Relaxed structures: Cr2B

In Cr2B, one B atom in 8 was replaced by Cl, Br or Te. All runs used one cell of 24 atoms, in which the atoms and the lattice relaxed.

Cr2B (I4/mcm), relaxed in r2SCAN+SOC:
{"group": "I4/mcm", "cell": {"a": 5.109, "c": 4.244}, "sites": [["B", "4a", 0, 0, 0.25], ["Cr", "8h", 0.1662, 0.3338, 0]]}

Cr2B (I4/mcm), relaxed in HISS:
{"group": "I4/mcm", "cell": {"a": 5.044, "c": 4.204}, "sites": [["B", "4a", 0, 0, 0.25], ["Cr", "8h", 0.1681, 0.332, 0]]}

Cl substituting for B in Cr2B (I4/mcm), 1 in 8, relaxed in r2SCAN:
{"group": "I422", "cell": {"a": 7.276, "c": 8.607}, "sites": [["B", "2a", 0, 0, 0], ["B", "4c", 0, 0.5, 0], ["B", "4d", 0, 0.5, 0.25], ["B", "4e", 0, 0, 0.2184], ["Cl", "2b", 0, 0, 0.5], ["Cr", "16k", 0.0848, 0.2525, 0.3676], ["Cr", "16k", 0.0849, 0.2528, 0.8764]]}

Cl substituting for B in Cr2B (I4/mcm), 1 in 8, relaxed in PBEsol:
{"group": "I422", "cell": {"a": 7.242, "c": 8.572}, "sites": [["B", "2a", 0, 0, 0], ["B", "4c", 0, 0.5, 0], ["B", "4d", 0, 0.5, 0.25], ["B", "4e", 0, 0, 0.2201], ["Cl", "2b", 0, 0, 0.5], ["Cr", "16k", 0.0848, 0.252, 0.3681], ["Cr", "16k", 0.0856, 0.2528, 0.8767]]}

Cl substituting for B in Cr2B (I4/mcm), 1 in 8, relaxed in r2SCAN+SOC:
{"group": "I422", "cell": {"a": 7.276, "c": 8.607}, "sites": [["B", "2a", 0, 0, 0], ["B", "4c", 0, 0.5, 0], ["B", "4d", 0, 0.5, 0.25], ["B", "4e", 0, 0, 0.2182], ["Cl", "2b", 0, 0, 0.5], ["Cr", "16k", 0.0847, 0.2525, 0.3676], ["Cr", "16k", 0.0849, 0.2528, 0.8765]]}

Cl substituting for B in Cr2B (I4/mcm), 1 in 8, relaxed in HSE06:
{"group": "I422", "cell": {"a": 7.223, "c": 8.544}, "sites": [["B", "2a", 0, 0, 0], ["B", "4c", 0, 0.5, 0], ["B", "4d", 0, 0.5, 0.25], ["B", "4e", 0, 0, 0.2185], ["Cl", "2b", 0, 0, 0.5], ["Cr", "16k", 0.0823, 0.253, 0.8759], ["Cr", "16k", 0.0848, 0.2518, 0.3658]]}

Cl substituting for B in Cr2B (I4/mcm), 1 in 8, relaxed in HISS:
{"group": "I422", "cell": {"a": 7.173, "c": 8.565}, "sites": [["B", "2a", 0, 0, 0], ["B", "4c", 0, 0.5, 0], ["B", "4d", 0, 0.5, 0.25], ["B", "4e", 0, 0, 0.2179], ["Cl", "2b", 0, 0, 0.5], ["Cr", "16k", 0.0804, 0.2535, 0.8756], ["Cr", "16k", 0.0846, 0.252, 0.3657]]}

Br substituting for B in Cr2B (I4/mcm), 1 in 8, relaxed in r2SCAN:
{"group": "I422", "cell": {"a": 7.343, "c": 8.636}, "sites": [["B", "2a", 0, 0, 0], ["B", "4c", 0, 0.5, 0], ["B", "4d", 0, 0.5, 0.25], ["B", "4e", 0, 0, 0.2172], ["Br", "2b", 0, 0, 0.5], ["Cr", "16k", 0.0841, 0.2525, 0.8762], ["Cr", "16k", 0.0881, 0.2582, 0.3645]]}

Br substituting for B in Cr2B (I4/mcm), 1 in 8, relaxed in PBEsol:
{"group": "I422", "cell": {"a": 7.309, "c": 8.603}, "sites": [["B", "2a", 0, 0, 0], ["B", "4c", 0, 0.5, 0], ["B", "4d", 0, 0.5, 0.25], ["B", "4e", 0, 0, 0.2188], ["Br", "2b", 0, 0, 0.5], ["Cr", "16k", 0.0849, 0.2524, 0.8764], ["Cr", "16k", 0.0881, 0.2579, 0.3652]]}

Br substituting for B in Cr2B (I4/mcm), 1 in 8, relaxed in r2SCAN+SOC:
{"group": "I422", "cell": {"a": 7.343, "c": 8.637}, "sites": [["B", "2a", 0, 0, 0], ["B", "4c", 0, 0.5, 0], ["B", "4d", 0, 0.5, 0.25], ["B", "4e", 0, 0, 0.2171], ["Br", "2b", 0, 0, 0.5], ["Cr", "16k", 0.0841, 0.2525, 0.8762], ["Cr", "16k", 0.088, 0.2582, 0.3645]]}

Br substituting for B in Cr2B (I4/mcm), 1 in 8, relaxed in HSE06:
{"group": "I422", "cell": {"a": 7.296, "c": 8.566}, "sites": [["B", "2a", 0, 0, 0], ["B", "4c", 0, 0.5, 0], ["B", "4d", 0, 0.5, 0.25], ["B", "4e", 0, 0, 0.2178], ["Br", "2b", 0, 0, 0.5], ["Cr", "16k", 0.0811, 0.2528, 0.8759], ["Cr", "16k", 0.0889, 0.2571, 0.362]]}

Br substituting for B in Cr2B (I4/mcm), 1 in 8, relaxed in HISS:
{"group": "I422", "cell": {"a": 7.269, "c": 8.53}, "sites": [["B", "2a", 0, 0, 0], ["B", "4c", 0, 0.5, 0], ["B", "4d", 0, 0.5, 0.25], ["B", "4e", 0, 0, 0.2166], ["Br", "2b", 0, 0, 0.5], ["Cr", "16k", 0.0783, 0.2536, 0.8754], ["Cr", "16k", 0.0901, 0.2578, 0.3607]]}

Te substituting for B in Cr2B (I4/mcm), 1 in 8, relaxed in r2SCAN:
{"group": "I422", "cell": {"a": 7.442, "c": 8.665}, "sites": [["B", "2a", 0, 0, 0], ["B", "4c", 0, 0.5, 0], ["B", "4d", 0, 0.5, 0.25], ["B", "4e", 0, 0, 0.2209], ["Cr", "16k", 0.0837, 0.2519, 0.8764], ["Cr", "16k", 0.094, 0.2664, 0.3616], ["Te", "2b", 0, 0, 0.5]]}

Te substituting for B in Cr2B (I4/mcm), 1 in 8, relaxed in PBEsol:
{"group": "I422", "cell": {"a": 7.407, "c": 8.637}, "sites": [["B", "2a", 0, 0, 0], ["B", "4c", 0, 0.5, 0], ["B", "4d", 0, 0.5, 0.25], ["B", "4e", 0, 0, 0.2212], ["Cr", "16k", 0.0845, 0.2515, 0.8766], ["Cr", "16k", 0.094, 0.2667, 0.3627], ["Te", "2b", 0, 0, 0.5]]}

Te substituting for B in Cr2B (I4/mcm), 1 in 8, relaxed in r2SCAN+SOC:
{"group": "I422", "cell": {"a": 7.441, "c": 8.666}, "sites": [["B", "2a", 0, 0, 0], ["B", "4c", 0, 0.5, 0], ["B", "4d", 0, 0.5, 0.25], ["B", "4e", 0, 0, 0.2208], ["Cr", "16k", 0.0838, 0.2519, 0.8765], ["Cr", "16k", 0.094, 0.2664, 0.3616], ["Te", "2b", 0, 0, 0.5]]}

Te substituting for B in Cr2B (I4/mcm), 1 in 8, relaxed in HSE06:
{"group": "I422", "cell": {"a": 7.395, "c": 8.612}, "sites": [["B", "2a", 0, 0, 0], ["B", "4c", 0, 0.5, 0], ["B", "4d", 0, 0.5, 0.25], ["B", "4e", 0, 0, 0.2209], ["Cr", "16k", 0.0807, 0.2524, 0.8758], ["Cr", "16k", 0.0945, 0.2651, 0.3583], ["Te", "2b", 0, 0, 0.5]]}

Te substituting for B in Cr2B (I4/mcm), 1 in 8, relaxed in HISS:
{"group": "I422", "cell": {"a": 7.368, "c": 8.577}, "sites": [["B", "2a", 0, 0, 0], ["B", "4c", 0, 0.5, 0], ["B", "4d", 0, 0.5, 0.25], ["B", "4e", 0, 0, 0.2209], ["Cr", "16k", 0.0768, 0.2531, 0.8756], ["Cr", "16k", 0.0966, 0.2658, 0.3577], ["Te", "2b", 0, 0, 0.5]]}
